Relaxed structures: ScTe

The amount of S in strained ScTe was varied, by putting it in place of one Te atom in cells of 36, 16 and 8 atoms. In each cell the atoms and the lattice normal to the strained plane relaxed.

S substituting for Te in ScTe (P63/mmc), under +1% of biaxial strain in the (0001) plane, 5.56% S, relaxed in PBEsol:
{"group": "R3m", "cell": {"a": 12.248, "c": 20.352}, "sites": [["S", "3a", 0, 0, 0.1925], ["Sc", "9b", 0.1979, 0.099, 0.2729], ["Sc", "9b", 0.1987, 0.0993, 0.1131], ["Sc", "9b", 0.2211, 0.4422, 0.4452], ["Sc", "9b", 0.2218, 0.4436, 0.61], ["Sc", "9b", 0.222, 0.111, 0.6131], ["Sc", "9b", 0.2221, 0.4442, 0.112], ["Te", "3a", 0, 0, 0.5296], ["Te", "3a", 0, 0, 0.8604], ["Te", "9b", 0.1051, 0.5526, 0.6906], ["Te", "9b", 0.1056, 0.5528, 0.364], ["Te", "9b", 0.1103, 0.2206, 0.3623], ["Te", "18c", 0.0041, 0.3374, 0.8613]]}

S substituting for Te in ScTe (P63/mmc), under +1% of biaxial strain in the (0001) plane, 12.5% S, relaxed in PBEsol:
{"group": "Fmm2", "cell": {"a": 8.166, "b": 13.341, "c": 14.143}, "sites": [["S", "4a", 0, 0, 0.207], ["Sc", "8c", 0, 0.118, 0.3568], ["Sc", "8c", 0, 0.1261, 0.8792], ["Sc", "16e", 0.2198, 0.1199, 0.1316], ["Te", "4a", 0, 0, 0.7086], ["Te", "8b", 0.25, 0.25, 0.2917], ["Te", "8c", 0, 0.2361, 0.5422], ["Te", "8d", 0.2478, 0, 0.4591]]}

S substituting for Te in ScTe (P63/mmc), under +1% of biaxial strain in the (0001) plane, 25% S, relaxed in PBEsol:
8
Lattice="4.0828 0 0 -2.0414 3.5358 0 0 0 13.1779" pbc="T T T"
Sc 0 0 0.203
S 2.041 1.179 1.647
Sc 0 0 3.092
Te 0 2.357 4.818
Sc 0 0 6.528
Te 2.041 1.179 8.236
Sc 0 0 9.945
Te 0 2.357 11.654
